Relaxed structures: AgBr

In AgBr, a fraction x of the Ag atoms was replaced by Li. Every composition used one cell of 8 atoms with 4 of these sites, and the atoms and the lattice relaxed.

AgBr (Fm-3m), relaxed in PBE (Quantum ESPRESSO):
{"group": "Fm-3m", "cell": {"a": 5.818}, "sites": [["Ag", "4a", 0, 0, 0], ["Br", "4b", 0, 0, 0.5]]}

AgBr (Fm-3m), relaxed in r2SCAN+D3(BJ) (VASP):
{"group": "Fm-3m", "cell": {"a": 5.736}, "sites": [["Ag", "4a", 0, 0, 0], ["Br", "4b", 0, 0, 0.5]]}

LiAg3Br4 (Pm-3m), relaxed in r2SCAN+D3(BJ) (VASP):
{"group": "Pm-3m", "cell": {"a": 5.699}, "sites": [["Ag", "3c", 0, 0.5, 0.5], ["Br", "1b", 0.5, 0.5, 0.5], ["Br", "3d", 0, 0, 0.5], ["Li", "1a", 0, 0, 0]]}

Li3AgBr4 (Pm-3m), relaxed in PBEsol (VASP):
{"group": "Pm-3m", "cell": {"a": 5.534}, "sites": [["Ag", "1b", 0.5, 0.5, 0.5], ["Br", "1a", 0, 0, 0], ["Br", "3c", 0, 0.5, 0.5], ["Li", "3d", 0, 0, 0.5]]}

Li3AgBr4 (Pm-3m), relaxed in r2SCAN+D3(BJ) (VASP):
{"group": "Pm-3m", "cell": {"a": 5.558}, "sites": [["Ag", "1b", 0.5, 0.5, 0.5], ["Br", "1a", 0, 0, 0], ["Br", "3c", 0, 0.5, 0.5], ["Li", "3d", 0, 0, 0.5]]}

LiBr (Fm-3m), relaxed in r2SCAN+D3(BJ) (VASP):
{"group": "Fm-3m", "cell": {"a": 5.4}, "sites": [["Br", "4b", 0, 0, 0.5], ["Li", "4a", 0, 0, 0]]}
